Relaxed structures: AgSnBi

In AgSnBi, every Ag atom was replaced by Cu, In or Au. Each began in the structure of AgSnBi, and the atoms and the lattice relaxed within its symmetry.

AgSnBi (P-43m), relaxed in LAK (VASP):
{"group": "P-43m", "cell": {"a": 7.14}, "sites": [["Ag", "4e", 0.2625, 0.2625, 0.2625], ["Bi", "1a", 0, 0, 0], ["Bi", "3d", 0, 0, 0.5], ["Sn", "1b", 0.5, 0.5, 0.5], ["Sn", "3c", 0, 0.5, 0.5]]}

CuSnBi (P-43m), relaxed in PBEsol (our DFT code):
{"group": "P-43m", "cell": {"a": 6.576}, "sites": [["Bi", "1a", 0, 0, 0], ["Bi", "3d", 0, 0, 0.5], ["Cu", "4e", 0.2634, 0.2634, 0.2634], ["Sn", "1b", 0.5, 0.5, 0.5], ["Sn", "3c", 0, 0.5, 0.5]]}

InSnBi (P-43m), unstable to distortion according to a learned potential, relaxed in PBEsol (our DFT code):
{"group": "P-43m", "cell": {"a": 7.198}, "sites": [["Bi", "1a", 0, 0, 0], ["Bi", "3d", 0, 0, 0.5], ["In", "4e", 0.2594, 0.2594, 0.2594], ["Sn", "1b", 0.5, 0.5, 0.5], ["Sn", "3c", 0, 0.5, 0.5]]}

AuSnBi (P-43m), relaxed in PBEsol (our DFT code):
{"group": "P-43m", "cell": {"a": 6.822}, "sites": [["Au", "4e", 0.2642, 0.2642, 0.2642], ["Bi", "1a", 0, 0, 0], ["Bi", "3d", 0, 0, 0.5], ["Sn", "1b", 0.5, 0.5, 0.5], ["Sn", "3c", 0, 0.5, 0.5]]}

AuSnBi (P-43m), relaxed in LAK (VASP):
{"group": "P-43m", "cell": {"a": 7.087}, "sites": [["Au", "4e", 0.2747, 0.2747, 0.2747], ["Bi", "1a", 0, 0, 0], ["Bi", "3d", 0, 0, 0.5], ["Sn", "1b", 0.5, 0.5, 0.5], ["Sn", "3c", 0, 0.5, 0.5]]}

AuSnBi (P-43m), held on the lattice of AgSnBi, relaxed in r2SCAN (our DFT code):
{"group": "P-43m", "cell": {"a": 6.9}, "sites": [["Au", "4e", 0.2672, 0.2672, 0.2672], ["Bi", "1a", 0, 0, 0], ["Bi", "3d", 0, 0, 0.5], ["Sn", "1b", 0.5, 0.5, 0.5], ["Sn", "3c", 0, 0.5, 0.5]]}

AuSnBi (P-43m), held on the lattice of AgSnBi, relaxed in PBEsol (our DFT code):
{"group": "P-43m", "cell": {"a": 6.828}, "sites": [["Au", "4e", 0.2643, 0.2643, 0.2643], ["Bi", "1a", 0, 0, 0], ["Bi", "3d", 0, 0, 0.5], ["Sn", "1b", 0.5, 0.5, 0.5], ["Sn", "3c", 0, 0.5, 0.5]]}
